Relaxed structures: Fe3Ni4

In Fe3Ni4, every Ni atom was replaced by Co, Cu or Pd. Each began in the structure of Fe3Ni4, and the atoms and the lattice relaxed within its symmetry.

Fe3Ni4 (R3), spin-polarized, relaxed in PBEsol:
{"group": "R3", "cell": {"a": 6.54, "c": 6.108}, "sites": [["Fe", "9b", 0.0548, 0.8123, 0.3804], ["Ni", "3a", 0, 0, 0.7122], ["Ni", "9b", 0.1435, 0.43, 0.7155]]}

Fe3Co4 (R3), spin-polarized, relaxed in PBEsol:
{"group": "R3", "cell": {"a": 6.559, "c": 6.076}, "sites": [["Co", "3a", 0, 0, 0.7174], ["Co", "9b", 0.1447, 0.4323, 0.7136], ["Fe", "9b", 0.0548, 0.8115, 0.3806]]}

Fe3Pd4 (R3), spin-polarized, relaxed in PBEsol:
{"group": "R3", "cell": {"a": 7.041, "c": 6.598}, "sites": [["Fe", "9b", 0.0502, 0.8128, 0.3804], ["Pd", "3a", 0, 0, 0.698], ["Pd", "9b", 0.142, 0.427, 0.7202]]}

Fe3Cu4 (R3), held on the lattice of Fe3Ni4, spin-polarized, relaxed in r2SCAN:
{"group": "R3", "cell": {"a": 6.585, "c": 6.238}, "sites": [["Cu", "3a", 0, 0, 0.7187], ["Cu", "9b", 0.1443, 0.4286, 0.7133], ["Fe", "9b", 0.0496, 0.8152, 0.3805]]}

Fe3Cu4 (R3), held on the lattice of Fe3Ni4, spin-polarized, relaxed in PBEsol:
{"group": "R3", "cell": {"a": 6.54, "c": 6.108}, "sites": [["Cu", "3a", 0, 0, 0.7178], ["Cu", "9b", 0.1429, 0.4272, 0.7136], ["Fe", "9b", 0.0467, 0.8138, 0.3805]]}
